Relaxed structures: Cs2AuCdI

Hydrostatic pressure was applied to Cs2AuCdI. The atoms and the lattice relaxed at each pressure.

Cs2AuCdI (P4/nmm), relaxed in PBEsol (our DFT code):
{"group": "P4/nmm", "origin": 2, "cell": {"a": 5.248, "c": 16.29}, "sites": [["Au", "2c", 0.25, 0.25, 0.0605], ["Cd", "2a", 0.25, 0.75, 0], ["Cs", "2c", 0.25, 0.25, 0.3734], ["Cs", "2c", 0.25, 0.25, 0.843], ["I", "2c", 0.25, 0.25, 0.6059]]}

Cs2AuCdI (P4/nmm), relaxed in r2SCAN (our DFT code):
{"group": "P4/nmm", "origin": 2, "cell": {"a": 5.316, "c": 16.535}, "sites": [["Au", "2c", 0.25, 0.25, 0.0622], ["Cd", "2a", 0.25, 0.75, 0], ["Cs", "2c", 0.25, 0.25, 0.3714], ["Cs", "2c", 0.25, 0.25, 0.8424], ["I", "2c", 0.25, 0.25, 0.6055]]}

Cs2AuCdI (P4/nmm), relaxed in rMS-RPBEl (VASP):
{"group": "P4/nmm", "origin": 2, "cell": {"a": 5.433, "c": 18.176}, "sites": [["Au", "2c", 0.25, 0.25, 0.0502], ["Cd", "2a", 0.25, 0.75, 0], ["Cs", "2c", 0.25, 0.25, 0.385], ["Cs", "2c", 0.25, 0.25, 0.8543], ["I", "2c", 0.25, 0.25, 0.6124]]}

Cs2AuCdI (P4/nmm), relaxed in HSE06 (our DFT code):
{"group": "P4/nmm", "origin": 2, "cell": {"a": 5.369, "c": 17.008}, "sites": [["Au", "2c", 0.25, 0.25, 0.058], ["Cd", "2a", 0.25, 0.75, 0], ["Cs", "2c", 0.25, 0.25, 0.3801], ["Cs", "2c", 0.25, 0.25, 0.8453], ["I", "2c", 0.25, 0.25, 0.6095]]}

Cs2AuCdI (P4/nmm), relaxed in HSEsol+SOC (our DFT code):
{"group": "P4/nmm", "origin": 2, "cell": {"a": 5.258, "c": 16.32}, "sites": [["Au", "2c", 0.25, 0.25, 0.0589], ["Cd", "2a", 0.25, 0.75, 0], ["Cs", "2c", 0.25, 0.25, 0.3729], ["Cs", "2c", 0.25, 0.25, 0.8424], ["I", "2c", 0.25, 0.25, 0.6057]]}

Cs2AuCdI (P4/nmm), at 2 GPa, relaxed in PBEsol (our DFT code):
{"group": "P4/nmm", "origin": 2, "cell": {"a": 4.892, "c": 15.209}, "sites": [["Au", "2c", 0.25, 0.25, 0.0912], ["Cd", "2a", 0.25, 0.75, 0], ["Cs", "2c", 0.25, 0.25, 0.348], ["Cs", "2c", 0.25, 0.25, 0.8231], ["I", "2c", 0.25, 0.25, 0.5867]]}

Cs2AuCdI (P4/nmm), at 2 GPa, relaxed in r2SCAN (our DFT code):
{"group": "P4/nmm", "origin": 2, "cell": {"a": 4.997, "c": 15.422}, "sites": [["Au", "2c", 0.25, 0.25, 0.0882], ["Cd", "2a", 0.25, 0.75, 0], ["Cs", "2c", 0.25, 0.25, 0.3481], ["Cs", "2c", 0.25, 0.25, 0.825], ["I", "2c", 0.25, 0.25, 0.5888]]}

Cs2AuCdI (P4/nmm), at 2 GPa, relaxed in rMS-RPBEl (VASP):
{"group": "P4/nmm", "origin": 2, "cell": {"a": 5.201, "c": 15.474}, "sites": [["Au", "2c", 0.25, 0.25, 0.0726], ["Cd", "2a", 0.25, 0.75, 0], ["Cs", "2c", 0.25, 0.25, 0.3506], ["Cs", "2c", 0.25, 0.25, 0.8345], ["I", "2c", 0.25, 0.25, 0.596]]}

Cs2AuCdI (P4/nmm), at 2 GPa, relaxed in HSE06 (our DFT code):
{"group": "P4/nmm", "origin": 2, "cell": {"a": 5.031, "c": 15.584}, "sites": [["Au", "2c", 0.25, 0.25, 0.0892], ["Cd", "2a", 0.25, 0.75, 0], ["Cs", "2c", 0.25, 0.25, 0.3538], ["Cs", "2c", 0.25, 0.25, 0.8255], ["I", "2c", 0.25, 0.25, 0.5918]]}

Cs2AuCdI (P4/nmm), at 2 GPa, relaxed in HSEsol+SOC (our DFT code):
{"group": "P4/nmm", "origin": 2, "cell": {"a": 5.031, "c": 14.9}, "sites": [["Au", "2c", 0.25, 0.25, 0.0771], ["Cd", "2a", 0.25, 0.75, 0], ["Cs", "2c", 0.25, 0.25, 0.3469], ["Cs", "2c", 0.25, 0.25, 0.8288], ["I", "2c", 0.25, 0.25, 0.5898]]}

Cs2AuCdI (P4/nmm), at 4 GPa, relaxed in PBEsol (our DFT code):
{"group": "P4/nmm", "origin": 2, "cell": {"a": 4.697, "c": 15.062}, "sites": [["Au", "2c", 0.25, 0.25, 0.1006], ["Cd", "2a", 0.25, 0.75, 0], ["Cs", "2c", 0.25, 0.25, 0.3427], ["Cs", "2c", 0.25, 0.25, 0.8147], ["I", "2c", 0.25, 0.25, 0.5793]]}

Cs2AuCdI (P4/nmm), at 4 GPa, relaxed in r2SCAN (our DFT code):
{"group": "P4/nmm", "origin": 2, "cell": {"a": 4.784, "c": 15.325}, "sites": [["Au", "2c", 0.25, 0.25, 0.0991], ["Cd", "2a", 0.25, 0.75, 0], ["Cs", "2c", 0.25, 0.25, 0.3431], ["Cs", "2c", 0.25, 0.25, 0.8155], ["I", "2c", 0.25, 0.25, 0.581]]}

Cs2AuCdI (P4/nmm), at 4 GPa, relaxed in rMS-RPBEl (VASP):
{"group": "P4/nmm", "origin": 2, "cell": {"a": 4.918, "c": 15.3}, "sites": [["Au", "2c", 0.25, 0.25, 0.0908], ["Cd", "2a", 0.25, 0.75, 0], ["Cs", "2c", 0.25, 0.25, 0.3446], ["Cs", "2c", 0.25, 0.25, 0.8221], ["I", "2c", 0.25, 0.25, 0.5859]]}

Cs2AuCdI (P4/nmm), at 4 GPa, relaxed in HSE06 (our DFT code):
{"group": "P4/nmm", "origin": 2, "cell": {"a": 4.82, "c": 15.341}, "sites": [["Au", "2c", 0.25, 0.25, 0.0996], ["Cd", "2a", 0.25, 0.75, 0], ["Cs", "2c", 0.25, 0.25, 0.347], ["Cs", "2c", 0.25, 0.25, 0.8163], ["I", "2c", 0.25, 0.25, 0.5831]]}

Cs2AuCdI (P4/nmm), at 4 GPa, relaxed in HSEsol+SOC (our DFT code):
{"group": "P4/nmm", "origin": 2, "cell": {"a": 4.739, "c": 15.053}, "sites": [["Au", "2c", 0.25, 0.25, 0.0964], ["Cd", "2a", 0.25, 0.75, 0], ["Cs", "2c", 0.25, 0.25, 0.3434], ["Cs", "2c", 0.25, 0.25, 0.8155], ["I", "2c", 0.25, 0.25, 0.5806]]}

Cs2AuCdI (P4/nmm), at 6 GPa, relaxed in PBEsol (our DFT code):
{"group": "P4/nmm", "origin": 2, "cell": {"a": 4.553, "c": 15.035}, "sites": [["Au", "2c", 0.25, 0.25, 0.1063], ["Cd", "2a", 0.25, 0.75, 0], ["Cs", "2c", 0.25, 0.25, 0.34], ["Cs", "2c", 0.25, 0.25, 0.8084], ["I", "2c", 0.25, 0.25, 0.5746]]}

Cs2AuCdI (P4/nmm), at 6 GPa, relaxed in r2SCAN (our DFT code):
{"group": "P4/nmm", "origin": 2, "cell": {"a": 4.643, "c": 15.254}, "sites": [["Au", "2c", 0.25, 0.25, 0.1041], ["Cd", "2a", 0.25, 0.75, 0], ["Cs", "2c", 0.25, 0.25, 0.3403], ["Cs", "2c", 0.25, 0.25, 0.8097], ["I", "2c", 0.25, 0.25, 0.5765]]}

Cs2AuCdI (P4/nmm), at 6 GPa, relaxed in rMS-RPBEl (VASP):
{"group": "P4/nmm", "origin": 2, "cell": {"a": 4.735, "c": 15.233}, "sites": [["Au", "2c", 0.25, 0.25, 0.0998], ["Cd", "2a", 0.25, 0.75, 0], ["Cs", "2c", 0.25, 0.25, 0.3417], ["Cs", "2c", 0.25, 0.25, 0.8146], ["I", "2c", 0.25, 0.25, 0.5797]]}

Cs2AuCdI (P4/nmm), at 6 GPa, relaxed in HSE06 (our DFT code):
{"group": "P4/nmm", "origin": 2, "cell": {"a": 4.667, "c": 15.258}, "sites": [["Au", "2c", 0.25, 0.25, 0.1054], ["Cd", "2a", 0.25, 0.75, 0], ["Cs", "2c", 0.25, 0.25, 0.3435], ["Cs", "2c", 0.25, 0.25, 0.8098], ["I", "2c", 0.25, 0.25, 0.5776]]}

Cs2AuCdI (P4/nmm), at 6 GPa, relaxed in HSEsol+SOC (our DFT code):
{"group": "P4/nmm", "origin": 2, "cell": {"a": 4.586, "c": 15.035}, "sites": [["Au", "2c", 0.25, 0.25, 0.1032], ["Cd", "2a", 0.25, 0.75, 0], ["Cs", "2c", 0.25, 0.25, 0.3405], ["Cs", "2c", 0.25, 0.25, 0.8088], ["I", "2c", 0.25, 0.25, 0.5756]]}

Cs2AuCdI (P4/nmm), at 8 GPa, relaxed in PBEsol (our DFT code):
{"group": "P4/nmm", "origin": 2, "cell": {"a": 4.439, "c": 15.034}, "sites": [["Au", "2c", 0.25, 0.25, 0.1101], ["Cd", "2a", 0.25, 0.75, 0], ["Cs", "2c", 0.25, 0.25, 0.3384], ["Cs", "2c", 0.25, 0.25, 0.8038], ["I", "2c", 0.25, 0.25, 0.5714]]}

Cs2AuCdI (P4/nmm), at 8 GPa, relaxed in r2SCAN (our DFT code):
{"group": "P4/nmm", "origin": 2, "cell": {"a": 4.533, "c": 15.21}, "sites": [["Au", "2c", 0.25, 0.25, 0.1074], ["Cd", "2a", 0.25, 0.75, 0], ["Cs", "2c", 0.25, 0.25, 0.3386], ["Cs", "2c", 0.25, 0.25, 0.8055], ["I", "2c", 0.25, 0.25, 0.5734]]}

Cs2AuCdI (P4/nmm), at 8 GPa, relaxed in rMS-RPBEl (VASP):
{"group": "P4/nmm", "origin": 2, "cell": {"a": 4.601, "c": 15.186}, "sites": [["Au", "2c", 0.25, 0.25, 0.1047], ["Cd", "2a", 0.25, 0.75, 0], ["Cs", "2c", 0.25, 0.25, 0.3395], ["Cs", "2c", 0.25, 0.25, 0.8092], ["I", "2c", 0.25, 0.25, 0.5755]]}

Cs2AuCdI (P4/nmm), at 8 GPa, relaxed in HSE06 (our DFT code):
{"group": "P4/nmm", "origin": 2, "cell": {"a": 4.545, "c": 15.216}, "sites": [["Au", "2c", 0.25, 0.25, 0.109], ["Cd", "2a", 0.25, 0.75, 0], ["Cs", "2c", 0.25, 0.25, 0.3412], ["Cs", "2c", 0.25, 0.25, 0.8047], ["I", "2c", 0.25, 0.25, 0.5738]]}

Cs2AuCdI (P4/nmm), at 8 GPa, relaxed in HSEsol+SOC (our DFT code):
{"group": "P4/nmm", "origin": 2, "cell": {"a": 4.469, "c": 15.038}, "sites": [["Au", "2c", 0.25, 0.25, 0.1073], ["Cd", "2a", 0.25, 0.75, 0], ["Cs", "2c", 0.25, 0.25, 0.3387], ["Cs", "2c", 0.25, 0.25, 0.8039], ["I", "2c", 0.25, 0.25, 0.5722]]}
